Crystal record: Ga3PAsSb (Imm2)

Ga3PAsSb was derived from In3PAsSb (Imm2; itself made from InP by substitution) by replacing In by Ga.

The geometry is from PBE (VASP, 450 eV cutoff) under symmetry constraints. Single-point runs followed with the hybrid B3LYP (VASP) and r2SCAN+rVV10 (VASP). Values from the machine-learned potential SevenNet-0 follow a separate relaxation.

Computing times, on virtual CPUs of a shared server
Method | k-points | One run
PBE (VASP) | 6×6×6 | 3.8 min on 1 CPU
r2SCAN+rVV10 (VASP) | 6×6×6 | 8 min on 2 CPUs
B3LYP (VASP) | 3×3×3 | 5.1 min on 4 CPUs
SevenNet-0 | n/a | under 1 s on 1 CPU
One run is the wall time to compute the 6-atom cell from scratch, at fixed geometry with those k-points, plus any analysis of its bands, orbitals and charges, which differs between methods.

The formation energy's elemental references include orthorhombic P.

The crystal is orthorhombic, Imm2 (No. 44), with a = 4.120 Å, b = 4.121 Å, c = 17.441 Å. Its sites are P 2b (1/2, 0, 0.4126); As 2b (0, 1/2, 0.2560); Ga 2a (0, 0, 0.9880), 2a (0, 0, 0.6747), 2a (0, 0, 0.3373); Sb 2b (1/2, 0, 0.0814).

Band gap (eV): PBE gives 0.06, B3LYP gives 1.11, r2SCAN+rVV10 gives 0.44
Formation energy (eV/atom): PBE gives −0.260, SevenNet-0 gives −0.276
Volume per atom (Å³): PBE gives 24.67, SevenNet-0 gives 24.37
Bulk modulus (GPa): SevenNet-0 gives 55

The PBE gap is so narrow that the bands may be crossed or inverted.

At 0 K, SevenNet-0 finds no imaginary vibration in a supercell of 24 atoms.